TiVMnNi (P4mm)

This crystal was modelled from TiVMnFe (P4mm; itself made from VFe by substitution) by replacing Fe by Ni.

How was it computed?
PBEsol: plane-wave DFT (VASP), gave the structure
PET-OMat-S: machine-learned potential, relaxed for itself

Computing times, on virtual CPUs of a shared server
Method | k-points | One run
PBEsol (VASP) | 12×12×6 | 70 s on 1 CPU
PET-OMat-S | n/a | under 1 s on 1 CPU
One run is the wall time to compute the 4-atom cell from scratch, at fixed geometry with those k-points, plus any analysis of its bands, orbitals and charges, which differs between methods.

The density of states is a broadened average over interpolated bands, and can be 20% or more from the value at the Fermi level itself. The properties listed below are for a state with no moment on Mn or Ni. The formation energy's elemental references include antiferromagnetic fcc Mn. The Fermi velocity is from interpolated bands, which at times puts it 10 to 20% too low.

Where are the atoms?
The crystal is tetragonal (P4mm). Its primitive cell in POSCAR format:
TiVMnNi
1.0
2.9184 0 0
0 2.9184 0
0 0 5.7284
Ti V Mn Ni
1 1 1 1
Direct
0.5 0.5 0.2459
0.5 0.5 0.7601
0 0 0.9875
0 0 0.5066

What does the calculation predict?
Property | Method and value
Formation energy (eV/atom) | PBEsol gives −0.275, PET-OMat-S gives −0.266
Volume per atom (Å³) | PBEsol gives 12.20, PET-OMat-S gives 12.68
Bulk modulus (GPa) | PET-OMat-S gives 179
Density of states at E_F (states/eV per atom) | PBEsol gives 1.26
Mean Fermi velocity (10⁵ m/s) | PBEsol gives 2.2

It has no band gap in PBEsol.

What is known of its stability?
At 0 K, PET-OMat-S finds a vibration that is very soft or unstable.